Relaxed structures: Y4ZnAl

The outermost plane of Y on both faces of a (101) film of Y4ZnAl was replaced by Sc, La or Lu. The film has 18 atoms in its cell. They relaxed, at the in-plane lattice that an earlier step gave it.

A (101) film of Y4ZnAl, about 10 Å thick, relaxed in PBEsol (GPAW):
18
Lattice="12.9145 0 0 0 3.5116 0 0 0 22.1979" pbc="T T F"
Y 7.563 0 6.687
Y 1.322 1.756 6.682
Zn 12.087 0 7.711
Al 5.333 1.756 7.676
Y 9.833 1.756 8.861
Y 3.204 0 8.952
Y 6.878 0 9.885
Y 0.283 1.756 9.913
Zn 11.005 0 11.099
Al 4.547 1.756 11.099
Y 2.216 0 12.313
Y 8.812 1.756 12.285
Y 5.891 0 13.246
Y 12.177 1.756 13.337
Zn 9.923 0 14.487
Al 3.761 1.756 14.522
Y 1.532 0 15.511
Y 7.773 1.756 15.516

A (101) film of Y4ZnAl, about 10 Å thick, with Sc for the outermost Y, relaxed in PBEsol (GPAW):
18
Lattice="12.9145 0 0 0 3.5116 0 0 0 21.835" pbc="T T F"
Sc 1.108 1.756 6.61
Sc 7.508 0 6.771
Zn 12.014 0 7.491
Al 5.47 1.756 7.724
Y 3.158 0 8.671
Y 9.771 1.756 8.698
Y 0.223 1.756 9.658
Y 6.946 0 9.864
Zn 11.005 0 10.917
Al 4.547 1.756 10.917
Y 2.149 0 11.971
Y 8.871 1.756 12.177
Y 12.239 1.756 13.137
Y 5.937 0 13.164
Al 3.625 1.756 14.111
Zn 9.995 0 14.344
Sc 1.587 0 15.064
Sc 7.986 1.756 15.225

A (101) film of Y4ZnAl, about 10 Å thick, with Lu for the outermost Y, relaxed in PBEsol (GPAW):
18
Lattice="12.9145 0 0 0 3.5116 0 0 0 21.835" pbc="T T F"
Lu 1.111 1.756 6.452
Lu 7.58 0 6.687
Zn 11.926 0 7.443
Al 5.478 1.756 7.803
Y 3.154 0 8.634
Y 9.767 1.756 8.719
Y 0.195 1.756 9.607
Y 6.963 0 9.912
Zn 11.005 0 10.917
Al 4.547 1.756 10.917
Y 2.132 0 11.923
Y 8.9 1.756 12.228
Y 12.242 1.756 13.116
Y 5.941 0 13.201
Al 3.617 1.756 14.032
Zn 10.083 0 14.392
Lu 1.515 0 15.148
Lu 7.984 1.756 15.383
